Trigonal V2Zr2C3N from first principles

This crystal was built from Hf2Zr2C3N (R-3m; itself made from Zr4C3N by substitution) by replacing Hf by V.

How was it computed?
Structure relaxed by PBEsol in the program VASP. Relaxed separately: the machine-learned potential PET-MAD-S 1.6.

Computing times, on virtual CPUs of a shared server
Method | k-points | One run
PBEsol (VASP) | 14×14×14 | 4 min on 4 CPUs
PET-MAD-S 1.6 | n/a | under 1 s on 1 CPU
One run is the wall time to compute the 8-atom cell from scratch, at fixed geometry with those k-points, plus any analysis of its bands, orbitals and charges, which differs between methods.

The density of states is a broadened average over interpolated bands, and can be 20% or more from the value at the Fermi level itself. The formation energy's elemental references include diamond-cubic C.

Where are the atoms?
The crystal is trigonal (R-3m). Its primitive cell in extended XYZ format, in Å:
8
Lattice="-1.5618 2.7051 0 1.5618 2.7051 0 0 1.8034 -10.0501" pbc="T T T"
C 0 1.803 -2.232
C 0 3.607 -5.025
C 0 5.41 -7.818
N 0 0 0
Zr 0 5.41 -3.637
Zr 0 1.803 -6.413
V 0 3.607 -8.954
V 0 3.607 -1.096

What is known of its stability?
At 0 K, PET-MAD-S 1.6 finds it unstable against strain.

What does the calculation predict?
Formation energy (eV/atom): PBEsol gives −0.767, PET-MAD-S 1.6 gives −0.869
Volume per atom (Å³): PBEsol gives 10.62, PET-MAD-S 1.6 gives 10.87
Density of states at E_F (states/eV per atom): PBEsol gives 0.52

It has no band gap in PBEsol, and the states at the Fermi level are mainly V d.